Relaxed structures: MgZnO2

A uniaxial stress strained MgZnO2 along [001]. Positive strain is tensile. Indices refer to the conventional cell of the ordered crystal (Pmn21). On the hexagonal axes of the simpler crystal in which Mg and Zn aren't told apart, [001] is of the type <0001>. The atoms and the rest of the lattice relaxed, so that the only stress is the imposed one.

MgZnO2 (Pmn21), -1.5% uniaxial strain along [001], relaxed in PBE (GPAW):
{"group": "Pmn2_1", "cell": {"a": 3.317, "b": 5.698, "c": 5.162}, "sites": [["Mg", "2a", 0, 0.0837, 0.5018], ["O", "2a", 0, 0.0775, 0.1159], ["O", "2a", 0, 0.4168, 0.6158], ["Zn", "2a", 0, 0.4135, 0.0059]]}

MgZnO2 (Pmn21), +1.5% uniaxial strain along [001], relaxed in PBE (GPAW):
{"group": "Pmn2_1", "cell": {"a": 3.286, "b": 5.646, "c": 5.32}, "sites": [["Mg", "2a", 0, 0.0833, 0.497], ["O", "2a", 0, 0.0776, 0.1204], ["O", "2a", 0, 0.4165, 0.6208], ["Zn", "2a", 0, 0.4135, 0.0012]]}

MgZnO2 (Pmn21), +3% uniaxial strain along [001], relaxed in PBE (GPAW):
{"group": "Pmn2_1", "cell": {"a": 3.272, "b": 5.622, "c": 5.398}, "sites": [["Mg", "2a", 0, 0.0831, 0.495], ["O", "2a", 0, 0.0777, 0.1223], ["O", "2a", 0, 0.4163, 0.6229], ["Zn", "2a", 0, 0.4135, 0.9991]]}

MgZnO2 (Pmn21), +3% uniaxial strain along [001], other dimensions held, relaxed in PBE (GPAW):
{"group": "Pmn2_1", "cell": {"a": 3.301, "b": 5.672, "c": 5.398}, "sites": [["Mg", "2a", 0, 0.0832, 0.4959], ["O", "2a", 0, 0.078, 0.1212], ["O", "2a", 0, 0.4164, 0.6219], ["Zn", "2a", 0, 0.4137, 0.0003]]}
